Relaxed structures: Mn2IrSi

Films of Mn2IrSi with (110) faces were cut to different thicknesses. Each has the bulk's composition, and bare surfaces. The in-plane lattice was held at the bulk's, and all atoms relaxed.

Mn2IrSi (F-43m), spin-polarized, relaxed in r2SCAN (doubtful):
{"group": "F-43m", "cell": {"a": 6.003}, "sites": [["Ir", "4b", 0, 0, 0.5], ["Mn", "4a", 0, 0, 0], ["Mn", "4c", 0.25, 0.25, 0.25], ["Si", "4d", 0.25, 0.25, 0.75]]}

The (110) surface of Mn2IrSi (F-43m), 4.1 Å film, spin-polarized, relaxed in PBEsol:
8
Lattice="5.7619 0 0 0 4.0743 0 0 0 15.0371" pbc="T T F"
Mn 4.459 0 6.053
Si 1.353 0 6.399
Mn 2.743 2.037 6.495
Ir 0.088 2.037 6.754
Ir 2.969 0 8.283
Mn 5.624 0 8.542
Si 4.234 2.037 8.638
Mn 1.578 2.037 8.985

The (110) surface of Mn2IrSi (F-43m), 4.1 Å film, spin-polarized, relaxed in r2SCAN:
8
Lattice="5.8081 0 0 0 4.107 0 0 0 15.0371" pbc="T T F"
Mn 4.534 0 5.938
Si 1.334 0 6.397
Mn 2.748 2.053 6.483
Ir 0.096 2.053 6.772
Ir 3 0 8.265
Mn 5.652 0 8.554
Si 4.238 2.053 8.64
Mn 1.63 2.053 9.099

The (110) surface of Mn2IrSi (F-43m), 6.1 Å film, spin-polarized, relaxed in PBEsol (doubtful):
12
Lattice="5.7619 0 0 0 4.0743 0 0 0 17.0743" pbc="T T F"
Mn 4.338 0 6.337
Si 1.448 0 6.449
Mn 2.811 2.037 6.47
Ir 0.006 2.037 6.637
Ir 2.945 0 8.537
Mn 5.746 0 8.537
Mn 1.514 2.037 8.537
Si 4.281 2.037 8.537
Ir 0.006 2.037 10.437
Si 1.448 0 10.625
Mn 2.811 2.037 10.604
Mn 4.338 0 10.738

The (110) surface of Mn2IrSi (F-43m), 8.1 Å film, spin-polarized, relaxed in PBEsol (doubtful):
16
Lattice="5.7619 0 0 0 4.0743 0 0 0 19.1114" pbc="T T F"
Mn 4.328 0 6.272
Si 1.389 0 6.469
Mn 2.795 2.037 6.524
Ir 5.734 2.037 6.634
Ir 2.942 0 8.506
Mn 0.035 0 8.57
Mn 1.469 2.037 8.569
Si 4.355 2.037 8.583
Si 1.474 0 10.529
Mn 4.35 0 10.543
Mn 2.916 2.037 10.541
Ir 0.061 2.037 10.605
Ir 2.853 0 12.477
Mn 5.676 0 12.587
Si 4.27 2.037 12.642
Mn 1.447 2.037 12.839
